Relaxed structures: Hg2Zn2SeTe3

Biaxial strain was applied to Hg2Zn2SeTe3 in the (001) plane. Positive strain is tensile. Indices refer to the conventional cell of the ordered crystal (Pm). The atoms and the rest of the lattice relaxed, so that the only stress is the imposed one.

Hg2Zn2SeTe3 (Pm), -2% biaxial strain in the (001) plane, relaxed in PBE (GPAW):
{"group": "Pm", "cell": {"a": 7.567, "b": 4.36, "c": 15.01, "beta": 99.69}, "sites": [["Hg", "1a", 0.5113, 0, 0.5089], ["Hg", "1a", 0.7481, 0, 0.2288], ["Hg", "1a", 0.9933, 0, 0.99], ["Hg", "1b", 0.2367, 0.5, 0.2546], ["Se", "1a", 0.6707, 0, 0.0488], ["Se", "1b", 0.705, 0.5, 0.5744], ["Te", "1a", 0.177, 0, 0.5706], ["Te", "1a", 0.4493, 0, 0.3195], ["Te", "1a", 0.9326, 0, 0.8], ["Te", "1b", 0.2059, 0.5, 0.063], ["Te", "1b", 0.4437, 0.5, 0.8122], ["Te", "1b", 0.9248, 0.5, 0.3282], ["Zn", "1a", 0.2547, 0, 0.7512], ["Zn", "1b", 0.5102, 0.5, 0.9958], ["Zn", "1b", 0.748, 0.5, 0.7416], ["Zn", "1b", 0.9887, 0.5, 0.5124]]}

Hg2Zn2SeTe3 (Pm), -1% biaxial strain in the (001) plane, relaxed in PBE (GPAW):
{"group": "Pm", "cell": {"a": 7.644, "b": 4.404, "c": 14.912, "beta": 99.84}, "sites": [["Hg", "1a", 0.5118, 0, 0.5105], ["Hg", "1a", 0.7475, 0, 0.2307], ["Hg", "1a", 0.9921, 0, 0.9919], ["Hg", "1b", 0.2388, 0.5, 0.2548], ["Se", "1a", 0.6695, 0, 0.0487], ["Se", "1b", 0.7054, 0.5, 0.5735], ["Te", "1a", 0.1762, 0, 0.5696], ["Te", "1a", 0.4481, 0, 0.3192], ["Te", "1a", 0.9326, 0, 0.7998], ["Te", "1b", 0.2054, 0.5, 0.0617], ["Te", "1b", 0.4435, 0.5, 0.811], ["Te", "1b", 0.9267, 0.5, 0.3268], ["Zn", "1a", 0.2541, 0, 0.7517], ["Zn", "1b", 0.5102, 0.5, 0.9957], ["Zn", "1b", 0.7493, 0.5, 0.7421], ["Zn", "1b", 0.9888, 0.5, 0.5122]]}

Hg2Zn2SeTe3 (Pm), +1% biaxial strain in the (001) plane, relaxed in PBE (GPAW):
{"group": "Pm", "cell": {"a": 7.798, "b": 4.493, "c": 14.725, "beta": 100.16}, "sites": [["Hg", "1a", 0.5126, 0, 0.5128], ["Hg", "1a", 0.7471, 0, 0.2344], ["Hg", "1a", 0.9907, 0, 0.9948], ["Hg", "1b", 0.2414, 0.5, 0.2554], ["Se", "1a", 0.6685, 0, 0.0486], ["Se", "1b", 0.7055, 0.5, 0.5718], ["Te", "1a", 0.1752, 0, 0.5679], ["Te", "1a", 0.4458, 0, 0.3181], ["Te", "1a", 0.9323, 0, 0.799], ["Te", "1b", 0.2044, 0.5, 0.0594], ["Te", "1b", 0.4431, 0.5, 0.8092], ["Te", "1b", 0.9293, 0.5, 0.3246], ["Zn", "1a", 0.2536, 0, 0.7525], ["Zn", "1b", 0.5105, 0.5, 0.9961], ["Zn", "1b", 0.751, 0.5, 0.743], ["Zn", "1b", 0.9889, 0.5, 0.5124]]}

Hg2Zn2SeTe3 (Pm), +2% biaxial strain in the (001) plane, relaxed in PBE (GPAW):
{"group": "Pm", "cell": {"a": 7.875, "b": 4.538, "c": 14.636, "beta": 100.32}, "sites": [["Hg", "1a", 0.5131, 0, 0.5135], ["Hg", "1a", 0.7472, 0, 0.2361], ["Hg", "1a", 0.9902, 0, 0.9959], ["Hg", "1b", 0.2422, 0.5, 0.2558], ["Se", "1a", 0.6684, 0, 0.0486], ["Se", "1b", 0.7055, 0.5, 0.5711], ["Te", "1a", 0.175, 0, 0.5672], ["Te", "1a", 0.4446, 0, 0.3173], ["Te", "1a", 0.9322, 0, 0.7986], ["Te", "1b", 0.2037, 0.5, 0.0584], ["Te", "1b", 0.443, 0.5, 0.8085], ["Te", "1b", 0.9302, 0.5, 0.3238], ["Zn", "1a", 0.2535, 0, 0.7528], ["Zn", "1b", 0.5105, 0.5, 0.9964], ["Zn", "1b", 0.7517, 0.5, 0.7434], ["Zn", "1b", 0.9889, 0.5, 0.5127]]}

Hg2Zn2SeTe3 (Pm), +2% biaxial strain in the (001) plane, other dimensions held, relaxed in PBE (GPAW):
{"group": "Pm", "cell": {"a": 7.875, "b": 4.538, "c": 14.826, "beta": 100.2}, "sites": [["Hg", "1a", 0.5124, 0, 0.5124], ["Hg", "1a", 0.7471, 0, 0.2358], ["Hg", "1a", 0.99, 0, 0.9949], ["Hg", "1b", 0.242, 0.5, 0.2549], ["Se", "1a", 0.669, 0, 0.0495], ["Se", "1b", 0.7056, 0.5, 0.5716], ["Te", "1a", 0.1754, 0, 0.568], ["Te", "1a", 0.4447, 0, 0.3178], ["Te", "1a", 0.9324, 0, 0.7991], ["Te", "1b", 0.2035, 0.5, 0.0589], ["Te", "1b", 0.4434, 0.5, 0.8093], ["Te", "1b", 0.9306, 0.5, 0.3242], ["Zn", "1a", 0.2535, 0, 0.7524], ["Zn", "1b", 0.5102, 0.5, 0.9963], ["Zn", "1b", 0.7515, 0.5, 0.7426], ["Zn", "1b", 0.9887, 0.5, 0.5124]]}
